Relaxed structures: Sr2NiPt3Si4

In Sr2NiPt3Si4, a fraction x of the Si atoms was replaced by Ge. Every composition used one cell of 20 atoms with 8 of these sites, and the atoms and the lattice relaxed.

Sr2NiPt3Si4 (P-4m2), relaxed in HSE06:
{"group": "P-4m2", "cell": {"a": 4.255, "c": 9.825}, "sites": [["Ni", "1a", 0, 0, 0], ["Pt", "1b", 0.5, 0.5, 0], ["Pt", "2g", 0, 0.5, 0.3749], ["Si", "1c", 0.5, 0.5, 0.5], ["Si", "1d", 0, 0, 0.5], ["Si", "2g", 0, 0.5, 0.1191], ["Sr", "2g", 0, 0.5, 0.7488]]}

Sr4Ni2Pt6Si7Ge (I-42m), relaxed in PBEsol:
{"group": "I-42m", "cell": {"a": 5.984, "c": 19.744}, "sites": [["Ge", "2a", 0, 0, 0], ["Ni", "4d", 0, 0.5, 0.25], ["Pt", "4e", 0, 0, 0.2496], ["Pt", "8i", 0.2441, 0.2441, 0.4358], ["Si", "2b", 0, 0, 0.5], ["Si", "4c", 0, 0.5, 0], ["Si", "8i", 0.2491, 0.2491, 0.3105], ["Sr", "8i", 0.2489, 0.2489, 0.1251]]}

Sr4Ni2Pt6Si7Ge (I-42m), relaxed in HSE06:
{"group": "I-42m", "cell": {"a": 6.081, "c": 19.407}, "sites": [["Ge", "2a", 0, 0, 0], ["Ni", "4d", 0, 0.5, 0.25], ["Pt", "4e", 0, 0, 0.2496], ["Pt", "8i", 0.2442, 0.2442, 0.436], ["Si", "2b", 0, 0, 0.5], ["Si", "4c", 0, 0.5, 0], ["Si", "8i", 0.2492, 0.2492, 0.3077], ["Sr", "8i", 0.2491, 0.2491, 0.1247]]}

Sr4Ni2Pt6Si3Ge5 (Fmm2), relaxed in PBEsol:
{"group": "Fmm2", "cell": {"a": 8.547, "b": 8.583, "c": 20.002}, "sites": [["Ge", "4a", 0, 0, 0.3107], ["Ge", "8b", 0.25, 0.25, 0.1886], ["Ge", "8d", 0.2472, 0, 0.9996], ["Ni", "8c", 0, 0.2422, 0.7511], ["Pt", "4a", 0, 0, 0.439], ["Pt", "4a", 0, 0, 0.9342], ["Pt", "8b", 0.25, 0.25, 0.0614], ["Pt", "8d", 0.2411, 0, 0.7519], ["Si", "4a", 0, 0, 0.8122], ["Si", "8c", 0, 0.2479, 0.9993], ["Sr", "4a", 0, 0, 0.1259], ["Sr", "4a", 0, 0, 0.6237], ["Sr", "8b", 0.25, 0.25, 0.3753]]}

Sr4Ni2Pt6Si3Ge5 (Fmm2), relaxed in HSE06:
{"group": "Fmm2", "cell": {"a": 8.757, "b": 8.779, "c": 19.466}, "sites": [["Ge", "4a", 0, 0, 0.3053], ["Ge", "8b", 0.25, 0.25, 0.1929], ["Ge", "8d", 0.2479, 0, 0.9995], ["Ni", "8c", 0, 0.2381, 0.7508], ["Pt", "4a", 0, 0, 0.4387], ["Pt", "4a", 0, 0, 0.9349], ["Pt", "8b", 0.25, 0.25, 0.0608], ["Pt", "8d", 0.2384, 0, 0.7523], ["Si", "4a", 0, 0, 0.8092], ["Si", "8c", 0, 0.2486, 0.9994], ["Sr", "4a", 0, 0, 0.1256], ["Sr", "4a", 0, 0, 0.6233], ["Sr", "8b", 0.25, 0.25, 0.3757]]}

Sr2NiPt3SiGe3 (P-4m2), relaxed in r2SCAN:
{"group": "P-4m2", "cell": {"a": 4.322, "c": 10.108}, "sites": [["Ge", "1d", 0, 0, 0.5], ["Ge", "2g", 0, 0.5, 0.123], ["Ni", "1a", 0, 0, 0], ["Pt", "1b", 0.5, 0.5, 0], ["Pt", "2g", 0, 0.5, 0.3789], ["Si", "1c", 0.5, 0.5, 0.5], ["Sr", "2g", 0, 0.5, 0.7489]]}

Sr2NiPt3SiGe3 (P-4m2), relaxed in PBEsol:
{"group": "P-4m2", "cell": {"a": 4.29, "c": 10.054}, "sites": [["Ge", "1d", 0, 0, 0.5], ["Ge", "2g", 0, 0.5, 0.1241], ["Ni", "1a", 0, 0, 0], ["Pt", "1b", 0.5, 0.5, 0], ["Pt", "2g", 0, 0.5, 0.3773], ["Si", "1c", 0.5, 0.5, 0.5], ["Sr", "2g", 0, 0.5, 0.7489]]}

Sr2NiPt3SiGe3 (P-4m2), relaxed in HSE06:
{"group": "P-4m2", "cell": {"a": 4.328, "c": 10.047}, "sites": [["Ge", "1d", 0, 0, 0.5], ["Ge", "2g", 0, 0.5, 0.1216], ["Ni", "1a", 0, 0, 0], ["Pt", "1b", 0.5, 0.5, 0], ["Pt", "2g", 0, 0.5, 0.3785], ["Si", "1c", 0.5, 0.5, 0.5], ["Sr", "2g", 0, 0.5, 0.748]]}

Sr2NiPt3Ge4 (P-4m2), relaxed in r2SCAN:
{"group": "P-4m2", "cell": {"a": 4.359, "c": 10.103}, "sites": [["Ge", "1c", 0.5, 0.5, 0.5], ["Ge", "1d", 0, 0, 0.5], ["Ge", "2g", 0, 0.5, 0.1203], ["Ni", "1a", 0, 0, 0], ["Pt", "1b", 0.5, 0.5, 0], ["Pt", "2g", 0, 0.5, 0.3729], ["Sr", "2g", 0, 0.5, 0.7503]]}

Sr2NiPt3Ge4 (P-4m2), relaxed in PBEsol:
{"group": "P-4m2", "cell": {"a": 4.321, "c": 10.079}, "sites": [["Ge", "1c", 0.5, 0.5, 0.5], ["Ge", "1d", 0, 0, 0.5], ["Ge", "2g", 0, 0.5, 0.1214], ["Ni", "1a", 0, 0, 0], ["Pt", "1b", 0.5, 0.5, 0], ["Pt", "2g", 0, 0.5, 0.3714], ["Sr", "2g", 0, 0.5, 0.7505]]}

Sr2NiPt3Ge4 (P-4m2), relaxed in HSE06:
{"group": "P-4m2", "cell": {"a": 4.441, "c": 9.738}, "sites": [["Ge", "1c", 0.5, 0.5, 0.5], ["Ge", "1d", 0, 0, 0.5], ["Ge", "2g", 0, 0.5, 0.1118], ["Ni", "1a", 0, 0, 0], ["Pt", "1b", 0.5, 0.5, 0], ["Pt", "2g", 0, 0.5, 0.3722], ["Sr", "2g", 0, 0.5, 0.7491]]}
